Relaxed structures: Ga2Al2As3Sb

One point defect at a time was put into Ga2Al2As3Sb: As vacancy (site 1 of 2); As vacancy (site 2 of 2). The perfect cell has 32 atoms. Its lattice was held, and the atoms relaxed.

A neutral As vacancy (site 1 of 2) in Ga2Al2As3Sb (Cmm2), 32-atom cell, relaxed in r2SCAN:
{"group": "C2", "cell": {"a": 16.392, "b": 11.587, "c": 11.597, "beta": 134.97}, "sites": [["Al", "4c", 0.1201, 0.5038, 0.4903], ["Al", "4c", 0.1287, 0.5011, 0.0105], ["Al", "4c", 0.1303, 0.9923, 0.5049], ["Al", "4c", 0.146, 0.9679, 0.0539], ["As", "2a", 0, 0.3748, 0], ["As", "2b", 0, 0.3738, 0.5], ["As", "2b", 0, 0.8754, 0.5], ["As", "4c", 0.2402, 0.6253, 0.739], ["As", "4c", 0.2405, 0.3758, 0.4895], ["As", "4c", 0.2416, 0.3734, 0.9911], ["As", "4c", 0.2419, 0.1251, 0.7432], ["Ga", "4c", 0.1201, 0.2432, 0.7509], ["Ga", "4c", 0.1262, 0.7558, 0.7543], ["Ga", "4c", 0.1279, 0.2477, 0.2461], ["Ga", "4c", 0.1432, 0.7897, 0.2297], ["Sb", "4c", 0.0046, 0.1019, 0.7764], ["Sb", "4c", 0.0081, 0.6474, 0.2343]]}

A neutral As vacancy (site 1 of 2) in Ga2Al2As3Sb (Cmm2), 32-atom cell, relaxed in PBEsol:
{"group": "C2", "cell": {"a": 16.367, "b": 11.566, "c": 11.577, "beta": 134.98}, "sites": [["Al", "4c", 0.1198, 0.5043, 0.4895], ["Al", "4c", 0.1291, 0.5016, 0.0108], ["Al", "4c", 0.1305, 0.9924, 0.5049], ["Al", "4c", 0.1437, 0.9644, 0.0557], ["As", "2a", 0, 0.3746, 0], ["As", "2b", 0, 0.3733, 0.5], ["As", "2b", 0, 0.8751, 0.5], ["As", "4c", 0.2405, 0.6251, 0.7403], ["As", "4c", 0.2406, 0.3748, 0.49], ["As", "4c", 0.2421, 0.3742, 0.9908], ["As", "4c", 0.2424, 0.1262, 0.7425], ["Ga", "4c", 0.1202, 0.2427, 0.7516], ["Ga", "4c", 0.1265, 0.7556, 0.7553], ["Ga", "4c", 0.1282, 0.2472, 0.2465], ["Ga", "4c", 0.1419, 0.7927, 0.2261], ["Sb", "4c", 0.0056, 0.1004, 0.779], ["Sb", "4c", 0.0093, 0.6492, 0.2338]]}

A neutral As vacancy (site 2 of 2) in Ga2Al2As3Sb (Cmm2), 32-atom cell, relaxed in r2SCAN:
{"group": "Fmm2", "cell": {"a": 16.392, "b": 16.409, "c": 11.587}, "sites": [["Al", "8c", 0, 0.0909, 0.7691], ["Al", "8c", 0, 0.129, 0.2453], ["Al", "16e", 0.2458, 0.1283, 0.7537], ["As", "4a", 0, 0, 0.125], ["As", "8b", 0.25, 0.25, 0.1244], ["As", "16e", 0.1243, 0.1262, 0.3658], ["As", "16e", 0.1253, 0.1246, 0.8832], ["Ga", "8d", 0.0902, 0, 0.4811], ["Ga", "8d", 0.1309, 0, 0.0046], ["Ga", "16e", 0.1268, 0.2459, 0.4971], ["Sb", "8c", 0, 0.2285, 0.6319], ["Sb", "8d", 0.2276, 0, 0.6199]]}

A neutral As vacancy (site 2 of 2) in Ga2Al2As3Sb (Cmm2), 32-atom cell, relaxed in PBEsol:
{"group": "Fmm2", "cell": {"a": 16.367, "b": 16.379, "c": 11.566}, "sites": [["Al", "8c", 0, 0.0882, 0.7677], ["Al", "8c", 0, 0.1294, 0.2449], ["Al", "16e", 0.2455, 0.128, 0.7539], ["As", "4a", 0, 0, 0.1244], ["As", "8b", 0.25, 0.25, 0.1241], ["As", "16e", 0.1243, 0.1256, 0.3662], ["As", "16e", 0.1247, 0.1248, 0.8833], ["Ga", "8d", 0.0871, 0, 0.4821], ["Ga", "8d", 0.1315, 0, 0.0046], ["Ga", "16e", 0.1266, 0.2457, 0.4971], ["Sb", "8c", 0, 0.227, 0.6329], ["Sb", "8d", 0.2257, 0, 0.6189]]}
